Cubic Ag2CoPb from first principles

This crystal was built from Cu2NiSn (Fm-3m; itself made from Cu3Sn by substitution) by replacing Cu by Ag, then replacing Ni by Co, then replacing Sn by Al, then replacing Al by Pb.

How was it computed?
Structure relaxed by PBE in the program VASP. Also run on that structure: r2SCAN+rVV10 (VASP) and WC (GPAW). Relaxed separately: the machine-learned potential PET-OMat-S.

Computing times, on virtual CPUs of a shared server
Method | k-points | One run
PBE (VASP) | 10×10×10 | not given
WC (GPAW) | 10×10×10 | 3.7 min on 2 CPUs
r2SCAN+rVV10 (VASP) | 10×10×10 | not given
PET-OMat-S | n/a | under 1 s on 1 CPU
One run is the wall time to compute the 4-atom cell from scratch, at fixed geometry with those k-points, plus any analysis of its bands, orbitals and charges, which differs between methods.

A machine-learned potential finds that this structure, once disturbed, distorts and gains at least 106 meV per atom. The density of states is a broadened average over interpolated bands, and can be 20% or more from the value at the Fermi level itself. The Fermi velocity is from interpolated bands, which at times puts it 10 to 20% too low. Bulk Ag2CoPb was computed with parallel spins. At its relaxed geometry under PBE, the lower of two antiparallel starts ends about 125 meV per magnetic atom lower, so the moment, gap and stability given are not the ground state's.

Where are the atoms?
The crystal is cubic (Fm-3m). Its primitive cell in extended XYZ format, in Å:
4
Lattice="0 3.3565 3.3565 3.3565 0 3.3565 3.3565 3.3565 0" pbc="T T T"
Co 3.357 3.357 3.357
Ag 5.035 5.035 5.035
Ag 1.678 1.678 1.678
Pb 0 0 0

What is known of its stability?
At 0 K, PET-OMat-S finds it unstable against strain. In PBE it is unstable against its elements.

What does the calculation predict?
Property | PBE | PET-OMat-S | r2SCAN+rVV10 | WC
Formation energy (eV/atom) | 0.514 | 0.476 | n/a | n/a
Spin moment per atom (μB) | 0.38 | n/a | 0.49 | 0.42
Volume per atom (Å³) | 18.91 | 19.09 | n/a | n/a
Density of states at E_F (states/eV per atom) | 1.76 | n/a | 0.29 | 0.93
Mean Fermi velocity (10⁵ m/s) | 1.6 | n/a | 8.4 | 2.7

It has no band gap in PBE, and the states at the Fermi level are mainly Co d.